Relaxed structures: Al3N2As

The amount of Se in strained Al3N2As was varied, by putting it in place of one As atom in cells of 54 and 30 atoms. In each cell the atoms and the lattice normal to the strained plane relaxed.

Al3N2As (I-4m2), under -0.75% of biaxial strain in the (001) plane (on the ordered crystal's own axes), relaxed in PBEsol:
{"group": "I-4m2", "cell": {"a": 3.395, "c": 14.239}, "sites": [["Al", "2b", 0, 0, 0.5], ["Al", "4e", 0, 0, 0.1354], ["As", "2d", 0, 0.5, 0.75], ["N", "4f", 0, 0.5, 0.0664]]}

Al3N2As (I-4m2), under -0.75% of biaxial strain in the (001) plane (on the ordered crystal's own axes), relaxed in r2SCAN:
{"group": "I-4m2", "cell": {"a": 3.395, "c": 14.154}, "sites": [["Al", "2b", 0, 0, 0.5], ["Al", "4e", 0, 0, 0.1368], ["As", "2d", 0, 0.5, 0.75], ["N", "4f", 0, 0.5, 0.0664]]}

Al3N2As (I-4m2), under -0.75% of biaxial strain in the (001) plane (on the ordered crystal's own axes), relaxed in HSE06:
{"group": "I-4m2", "cell": {"a": 3.395, "c": 14.08}, "sites": [["Al", "2b", 0, 0, 0.5], ["Al", "4e", 0, 0, 0.1364], ["As", "2d", 0, 0.5, 0.75], ["N", "4f", 0, 0.5, 0.066]]}

Se substituting for As in Al3N2As (I-4m2), under -0.75% of biaxial strain in the (001) plane (on the ordered crystal's own axes), 11.1% Se, relaxed in PBEsol:
{"group": "I-4m2", "cell": {"a": 10.184, "c": 14.245}, "sites": [["Al", "2a", 0, 0, 0], ["Al", "4e", 0, 0, 0.3651], ["Al", "8g", 0.1671, 0.1671, 0.5], ["Al", "8i", 0, 0.3309, 0.3674], ["Al", "8i", 0, 0.3329, 0.9992], ["Al", "8i", 0, 0.3335, 0.6356], ["Al", "16j", 0.166, 0.1665, 0.8635], ["As", "8h", 0.1662, 0.3338, 0.75], ["As", "8i", 0, 0.1684, 0.2513], ["N", "4f", 0, 0.5, 0.5666], ["N", "8i", 0, 0.1661, 0.9327], ["N", "8i", 0, 0.1674, 0.566], ["N", "16j", 0.1657, 0.3329, 0.0673], ["Se", "2c", 0, 0.5, 0.25]]}

Se substituting for As in Al3N2As (I-4m2), under -0.75% of biaxial strain in the (001) plane (on the ordered crystal's own axes), 11.1% Se, relaxed in r2SCAN:
{"group": "I-4m2", "cell": {"a": 10.184, "c": 14.198}, "sites": [["Al", "2a", 0, 0, 0], ["Al", "4e", 0, 0, 0.3637], ["Al", "8g", 0.1669, 0.1669, 0.5], ["Al", "8i", 0, 0.3301, 0.3667], ["Al", "8i", 0, 0.333, 0.9989], ["Al", "8i", 0, 0.3335, 0.6373], ["Al", "16j", 0.1662, 0.1669, 0.8624], ["As", "8h", 0.1665, 0.3335, 0.75], ["As", "8i", 0, 0.1687, 0.2508], ["N", "4f", 0, 0.5, 0.567], ["N", "8i", 0, 0.1661, 0.9326], ["N", "8i", 0, 0.1672, 0.5663], ["N", "16j", 0.1657, 0.3333, 0.0673], ["Se", "2c", 0, 0.5, 0.25]]}

Se substituting for As in Al3N2As (I-4m2), under -0.75% of biaxial strain in the (001) plane (on the ordered crystal's own axes), 11.1% Se, relaxed in HSE06:
{"group": "I-4m2", "cell": {"a": 10.184, "c": 14.169}, "sites": [["Al", "2a", 0, 0, 0], ["Al", "4e", 0, 0, 0.3646], ["Al", "8g", 0.167, 0.167, 0.5], ["Al", "8i", 0, 0.3304, 0.3673], ["Al", "8i", 0, 0.3329, 0.9989], ["Al", "8i", 0, 0.3335, 0.6366], ["Al", "16j", 0.1662, 0.1667, 0.8629], ["As", "8h", 0.1665, 0.3335, 0.75], ["As", "8i", 0, 0.1686, 0.251], ["N", "4f", 0, 0.5, 0.5667], ["N", "8i", 0, 0.166, 0.9328], ["N", "8i", 0, 0.1673, 0.5659], ["N", "16j", 0.1656, 0.3332, 0.0671], ["Se", "2c", 0, 0.5, 0.25]]}

Se substituting for As in Al3N2As (I-4m2), under -0.75% of biaxial strain in the (001) plane (on the ordered crystal's own axes), 20% Se, relaxed in PBEsol:
{"group": "I-4", "cell": {"a": 7.591, "c": 14.247}, "sites": [["Al", "2b", 0, 0, 0.5], ["Al", "4e", 0, 0, 0.1372], ["Al", "8g", 0.0972, 0.2989, 0.6368], ["Al", "8g", 0.0993, 0.3, 0.9995], ["Al", "8g", 0.1015, 0.2973, 0.3671], ["As", "8g", 0.1064, 0.8007, 0.7499], ["N", "4f", 0, 0.5, 0.5676], ["N", "8g", 0.0992, 0.7999, 0.0675], ["N", "8g", 0.1002, 0.7992, 0.4329], ["Se", "2c", 0, 0.5, 0.25]]}

Se substituting for As in Al3N2As (I-4m2), under -0.75% of biaxial strain in the (001) plane (on the ordered crystal's own axes), 20% Se, relaxed in r2SCAN:
{"group": "I-4", "cell": {"a": 7.591, "c": 14.259}, "sites": [["Al", "2b", 0, 0, 0.5], ["Al", "4e", 0, 0, 0.1378], ["Al", "8g", 0.0976, 0.2991, 0.6376], ["Al", "8g", 0.0991, 0.3003, 0.9996], ["Al", "8g", 0.1014, 0.2975, 0.3666], ["As", "8g", 0.1062, 0.801, 0.7498], ["N", "4f", 0, 0.5, 0.5681], ["N", "8g", 0.0995, 0.7999, 0.0677], ["N", "8g", 0.1001, 0.7993, 0.4326], ["Se", "2c", 0, 0.5, 0.25]]}

Se substituting for As in Al3N2As (I-4m2), under -0.75% of biaxial strain in the (001) plane (on the ordered crystal's own axes), 20% Se, relaxed in HSE06:
{"group": "I-4", "cell": {"a": 7.591, "c": 14.22}, "sites": [["Al", "2b", 0, 0, 0.5], ["Al", "4e", 0, 0, 0.1373], ["Al", "8g", 0.0976, 0.2991, 0.637], ["Al", "8g", 0.0992, 0.3001, 0.9995], ["Al", "8g", 0.1014, 0.2974, 0.367], ["As", "8g", 0.1061, 0.8009, 0.7498], ["N", "4f", 0, 0.5, 0.5678], ["N", "8g", 0.0994, 0.7998, 0.0676], ["N", "8g", 0.1, 0.7991, 0.4328], ["Se", "2c", 0, 0.5, 0.25]]}
